MoWB (Cmcm)

This crystal was derived from NbWB (Cmcm) by replacing Nb by Mo.

We optimised the atoms and lattice with plane-wave r2SCAN in our DFT code, keeping the symmetry. For comparison we relaxed it with the hybrid HSE06 (our DFT code).

Computing times, on virtual CPUs of a shared AMD EPYC server
Method | k-points | One run
r2SCAN (our DFT code) | 11×11×11 | 58 s on 1 CPU
TM (VASP) | 11×11×11 | not given
r2SCAN+SOC (our DFT code) | 11×11×11 | 1.7 min on 6 CPUs
HSE06 (our DFT code) | 9×9×9 | 36 s on 6 CPUs
One run is the wall time to compute the 6-atom cell from scratch, at fixed geometry with those k-points, plus any analysis of its bands, orbitals and charges, which differs between methods.

In a related crystal, the Drude plasma energy (mean over directions) still moved with a finer grid through the Fermi surface. The plasma energy is the unscreened one, from the bands' slopes on the Fermi surface, which was sampled on a fine grid of its own, and not on the k-mesh. It is not the plasmon's energy, which is shifted by transitions between bands. Among metals that have been measured, Drude fits to optical data mostly come within 10% of such values for simple and noble metals. They are up to about 40% lower for transition metals and their compounds, and lower still for strongly correlated ones. The mean over directions is a root mean square. Spin-orbit coupling can matter with W: in tests on metals with 5d elements, it lowered the plasma energy by 5% typically and 17% at most. The resistivity is only the part that phonons cause in a perfect, ordered crystal, by the Boltzmann equation with harmonic phonons and no thermal expansion. In tests, half of 74 compounds measured 1.1 to 2 times r2SCAN's value, or 1.2 to 2.1 times PBEsol's, in part from their defects. A quarter measured more, carbides often several times as much, and a few about a third less than was computed. Spin-orbit coupling is left out, and can matter with W: in tests with Ta, W, Re, Ir and Pt, leaving it out put the resistivity 4 to 36% low. The mean over directions is the inverse of the mean conductivity, and is near a polycrystal's value. HSE06 tends to make a metal's bands too wide and its moments too large, so a GGA is often nearer to measurement.

The crystal is orthorhombic (Cmcm). Its primitive cell in POSCAR format:
MoWB
1.0
0 0 -3.1367
-3.1683 0 0
-1.5841 7.3721 0
B Mo W
2 2 2
Direct
0.75 0.5339 0.9322
0.25 0.4661 0.0678
0.75 0.9166 0.1668
0.25 0.0834 0.8332
0.75 0.7007 0.5986
0.25 0.2993 0.4014

At 0 K, r2SCAN finds no imaginary vibration in a supercell of 384 atoms.

Method | Formation energy (eV/atom) | Volume per atom (Å³) | Resistivity from phonons at 300 K (mean over directions), in μΩ cm | Drude plasma energy (mean over directions), in eV
r2SCAN | −0.312 | 12.21 | 14.9 | 5.57
HSE06 | −0.325 | 12.08 | n/a | n/a

It has no band gap in r2SCAN, and the states at the Fermi level are mainly Mo d and W d. It has none in HSE06 either.